Relaxed structures: ThTc2Si2

Biaxial strain was applied to ThTc2Si2 in the (001) plane. Positive strain is tensile. Indices refer to the conventional cell of the ordered crystal (I4/mmm). The atoms and the rest of the lattice relaxed, so that the only stress is the imposed one.

ThTc2Si2 (I4/mmm), relaxed in r2SCAN (our DFT code) (doubtful: the k-mesh, or the interpolation on it, may be too coarse):
{"group": "I4/mmm", "cell": {"a": 4.285, "c": 9.688}, "sites": [["Si", "4e", 0, 0, 0.3658], ["Tc", "4d", 0, 0.5, 0.25], ["Th", "2a", 0, 0, 0]]}

ThTc2Si2 (I4/mmm), relaxed in PBEsol (our DFT code):
{"group": "I4/mmm", "cell": {"a": 4.191, "c": 9.882}, "sites": [["Si", "4e", 0, 0, 0.3721], ["Tc", "4d", 0, 0.5, 0.25], ["Th", "2a", 0, 0, 0]]}

ThTc2Si2 (I4/mmm), relaxed in optB86b-vdW (VASP):
{"group": "I4/mmm", "cell": {"a": 4.226, "c": 9.911}, "sites": [["Si", "4e", 0, 0, 0.3721], ["Tc", "4d", 0, 0.5, 0.25], ["Th", "2a", 0, 0, 0]]}

ThTc2Si2 (I4/mmm), relaxed in r2SCAN+SOC (our DFT code):
{"group": "I4/mmm", "cell": {"a": 4.276, "c": 9.709}, "sites": [["Si", "4e", 0, 0, 0.3667], ["Tc", "4d", 0, 0.5, 0.25], ["Th", "2a", 0, 0, 0]]}

ThTc2Si2 (I4/mmm), -1.6% biaxial strain in the (001) plane, relaxed in r2SCAN (our DFT code) (doubtful: the k-mesh, or the interpolation on it, may be too coarse):
{"group": "I4/mmm", "cell": {"a": 4.217, "c": 9.935}, "sites": [["Si", "4e", 0, 0, 0.3699], ["Tc", "4d", 0, 0.5, 0.25], ["Th", "2a", 0, 0, 0]]}

ThTc2Si2 (I4/mmm), -1.6% biaxial strain in the (001) plane, relaxed in PBEsol (our DFT code):
{"group": "I4/mmm", "cell": {"a": 4.124, "c": 10.102}, "sites": [["Si", "4e", 0, 0, 0.3749], ["Tc", "4d", 0, 0.5, 0.25], ["Th", "2a", 0, 0, 0]]}

ThTc2Si2 (I4/mmm), -1.6% biaxial strain in the (001) plane, relaxed in optB86b-vdW (VASP):
{"group": "I4/mmm", "cell": {"a": 4.158, "c": 10.138}, "sites": [["Si", "4e", 0, 0, 0.375], ["Tc", "4d", 0, 0.5, 0.25], ["Th", "2a", 0, 0, 0]]}

ThTc2Si2 (I4/mmm), -1.6% biaxial strain in the (001) plane, relaxed in r2SCAN+SOC (our DFT code):
{"group": "I4/mmm", "cell": {"a": 4.207, "c": 9.957}, "sites": [["Si", "4e", 0, 0, 0.3705], ["Tc", "4d", 0, 0.5, 0.25], ["Th", "2a", 0, 0, 0]]}

ThTc2Si2 (I4/mmm), -0.8% biaxial strain in the (001) plane, relaxed in r2SCAN (our DFT code):
{"group": "I4/mmm", "cell": {"a": 4.252, "c": 9.812}, "sites": [["Si", "4e", 0, 0, 0.3679], ["Tc", "4d", 0, 0.5, 0.25], ["Th", "2a", 0, 0, 0]]}

ThTc2Si2 (I4/mmm), -0.8% biaxial strain in the (001) plane, relaxed in PBEsol (our DFT code):
{"group": "I4/mmm", "cell": {"a": 4.158, "c": 9.997}, "sites": [["Si", "4e", 0, 0, 0.3737], ["Tc", "4d", 0, 0.5, 0.25], ["Th", "2a", 0, 0, 0]]}

ThTc2Si2 (I4/mmm), -0.8% biaxial strain in the (001) plane, relaxed in optB86b-vdW (VASP):
{"group": "I4/mmm", "cell": {"a": 4.192, "c": 10.029}, "sites": [["Si", "4e", 0, 0, 0.3737], ["Tc", "4d", 0, 0.5, 0.25], ["Th", "2a", 0, 0, 0]]}

ThTc2Si2 (I4/mmm), -0.8% biaxial strain in the (001) plane, relaxed in r2SCAN+SOC (our DFT code):
{"group": "I4/mmm", "cell": {"a": 4.242, "c": 9.834}, "sites": [["Si", "4e", 0, 0, 0.3687], ["Tc", "4d", 0, 0.5, 0.25], ["Th", "2a", 0, 0, 0]]}

ThTc2Si2 (I4/mmm), +0.8% biaxial strain in the (001) plane, relaxed in r2SCAN (our DFT code) (doubtful: the k-mesh, or the interpolation on it, may be too coarse):
{"group": "I4/mmm", "cell": {"a": 4.32, "c": 9.584}, "sites": [["Si", "4e", 0, 0, 0.3644], ["Tc", "4d", 0, 0.5, 0.25], ["Th", "2a", 0, 0, 0]]}

ThTc2Si2 (I4/mmm), +0.8% biaxial strain in the (001) plane, relaxed in PBEsol (our DFT code):
{"group": "I4/mmm", "cell": {"a": 4.225, "c": 9.761}, "sites": [["Si", "4e", 0, 0, 0.3704], ["Tc", "4d", 0, 0.5, 0.25], ["Th", "2a", 0, 0, 0]]}

ThTc2Si2 (I4/mmm), +0.8% biaxial strain in the (001) plane, relaxed in optB86b-vdW (VASP):
{"group": "I4/mmm", "cell": {"a": 4.259, "c": 9.79}, "sites": [["Si", "4e", 0, 0, 0.3704], ["Tc", "4d", 0, 0.5, 0.25], ["Th", "2a", 0, 0, 0]]}

ThTc2Si2 (I4/mmm), +0.8% biaxial strain in the (001) plane, relaxed in r2SCAN+SOC (our DFT code):
{"group": "I4/mmm", "cell": {"a": 4.31, "c": 9.595}, "sites": [["Si", "4e", 0, 0, 0.3651], ["Tc", "4d", 0, 0.5, 0.25], ["Th", "2a", 0, 0, 0]]}

ThTc2Si2 (I4/mmm), +1.6% biaxial strain in the (001) plane, relaxed in r2SCAN (our DFT code):
{"group": "I4/mmm", "cell": {"a": 4.354, "c": 9.49}, "sites": [["Si", "4e", 0, 0, 0.3633], ["Tc", "4d", 0, 0.5, 0.25], ["Th", "2a", 0, 0, 0]]}

ThTc2Si2 (I4/mmm), +1.6% biaxial strain in the (001) plane, relaxed in PBEsol (our DFT code):
{"group": "I4/mmm", "cell": {"a": 4.259, "c": 9.628}, "sites": [["Si", "4e", 0, 0, 0.3685], ["Tc", "4d", 0, 0.5, 0.25], ["Th", "2a", 0, 0, 0]]}

ThTc2Si2 (I4/mmm), +1.6% biaxial strain in the (001) plane, relaxed in optB86b-vdW (VASP):
{"group": "I4/mmm", "cell": {"a": 4.293, "c": 9.662}, "sites": [["Si", "4e", 0, 0, 0.3686], ["Tc", "4d", 0, 0.5, 0.25], ["Th", "2a", 0, 0, 0]]}

ThTc2Si2 (I4/mmm), +1.6% biaxial strain in the (001) plane, relaxed in r2SCAN+SOC (our DFT code):
{"group": "I4/mmm", "cell": {"a": 4.344, "c": 9.493}, "sites": [["Si", "4e", 0, 0, 0.3639], ["Tc", "4d", 0, 0.5, 0.25], ["Th", "2a", 0, 0, 0]]}

ThTc2Si2 (I4/mmm), +1.6% biaxial strain in the (001) plane, other dimensions held, relaxed in r2SCAN (our DFT code):
{"group": "I4/mmm", "cell": {"a": 4.354, "c": 9.686}, "sites": [["Si", "4e", 0, 0, 0.3624], ["Tc", "4d", 0, 0.5, 0.25], ["Th", "2a", 0, 0, 0]]}

ThTc2Si2 (I4/mmm), +1.6% biaxial strain in the (001) plane, other dimensions held, relaxed in PBEsol (our DFT code):
{"group": "I4/mmm", "cell": {"a": 4.259, "c": 9.882}, "sites": [["Si", "4e", 0, 0, 0.3688], ["Tc", "4d", 0, 0.5, 0.25], ["Th", "2a", 0, 0, 0]]}

ThTc2Si2 (I4/mmm), +1.6% biaxial strain in the (001) plane, other dimensions held, relaxed in optB86b-vdW (VASP):
{"group": "I4/mmm", "cell": {"a": 4.293, "c": 9.913}, "sites": [["Si", "4e", 0, 0, 0.3687], ["Tc", "4d", 0, 0.5, 0.25], ["Th", "2a", 0, 0, 0]]}

ThTc2Si2 (I4/mmm), +1.6% biaxial strain in the (001) plane, other dimensions held, relaxed in r2SCAN+SOC (our DFT code):
{"group": "I4/mmm", "cell": {"a": 4.344, "c": 9.709}, "sites": [["Si", "4e", 0, 0, 0.363], ["Tc", "4d", 0, 0.5, 0.25], ["Th", "2a", 0, 0, 0]]}
